Mg23Eu6Si (Fm-3m)

The starting structure is that of Mg23Ce6Ge (Fm-3m), with Ce replaced by Eu, and Ge replaced by Si.

VASP relaxed the atoms and the lattice in PBE+U, with PBE PAW potentials (Mg, Si, Eu), a 520 eV cutoff, Gaussian smearing of 0.1 eV, U = 6 eV on Eu f and 3×3×3 k-points along the computed cell's own vectors. The spins are collinear and spin–orbit coupling is left out, so no moment has an orbital part. An atom's moment is the part within a sphere round it, so the atoms' moments needn't add up to the cell's. In a test, a search of spin orders like the one below ended with antiparallel spins for three in four known antiferromagnets, and with parallel ones for seven in eight ferromagnets.

Computing times, on virtual CPUs of a shared server
Method | k-points | Work | Runs | Total CPU time
PBE+U (VASP) | 3×3×3 | 1 cell of 30 atoms, relaxed | 6 | 25 h
A total includes any relaxation, mostly from another method's geometry, and further runs for band edges, spin states, other properties or references, whose cells and meshes can differ.

The PBE+U formation energy is against the pure elements, each relaxed by the same method, and has no fitted corrections. In a test on known compounds, such values lay typically 0.05 eV per atom from measured enthalpies, and over 0.18 in one case of ten. It doesn't show whether the crystal is stable against other compounds.

Property | Method and value
Net spin moment of the 30-atom cell | PBE+U gives 0.00 μB
Formation energy | PBE+U gives −0.087 eV/atom
Volume | PBE+U gives 27.19 Å³ per atom

In PBE+U the state given has antiparallel spins that cancel, and no gap or one of under 0.1 eV. Its spins started with sizes of 7 μB on Eu. The crystal was first relaxed from a start with parallel spins, and two other patterns of signs were then tried at that geometry. The lower lay 2 meV per atom of Eu below the first state, so it was relaxed in its turn and is the one given. The first had parallel spins, with a net moment of 44.21 μB for this cell. So small a difference leaves the true order open. The relaxation kept the symmetry of the atoms and their starting spins. Any distortions of under 0.02 Å were then averaged out.

The crystal is cubic (Fm-3m). Its 30-atom cell in extended XYZ format, in Å:
30
Lattice="0 7.4156 7.4156 7.4156 0 7.4156 7.4156 7.4156 0" pbc="T T T"
Mg 9.988 9.988 12.258
Mg 9.988 12.258 9.988
Mg 12.258 9.988 9.988
Mg 12.258 12.258 12.258
Mg 4.843 4.843 2.573
Mg 4.843 2.573 4.843
Mg 2.573 4.843 4.843
Mg 2.573 2.573 2.573
Mg 5.616 5.616 9.215
Mg 5.616 9.215 5.616
Mg 9.215 5.616 5.616
Mg 9.215 9.215 9.215
Mg 9.215 9.215 5.616
Mg 9.215 5.616 9.215
Mg 5.616 9.215 9.215
Mg 5.616 5.616 5.616
Mg 3.708 3.708 0
Mg 3.708 7.416 3.708
Mg 7.416 3.708 3.708
Mg 3.708 3.708 7.416
Mg 3.708 0 3.708
Mg 0 3.708 3.708
Mg 7.416 7.416 7.416
Si 0 0 0
Eu 7.416 7.416 11.79
Eu 7.416 3.041 7.416
Eu 3.041 7.416 7.416
Eu 7.416 7.416 3.041
Eu 7.416 11.79 7.416
Eu 11.79 7.416 7.416

Spin moments in μB, in the same order of atoms:
PBE+U: 0.00 0.00 0.00 0.00 0.00 0.00 0.00 0.00 0.00 0.00 0.00 0.00 0.00 0.00 0.00 0.00 0.00 0.00 0.00 0.00 0.00 0.00 0.00 0.00 6.76 6.75 −6.76 6.76 −6.75 −6.76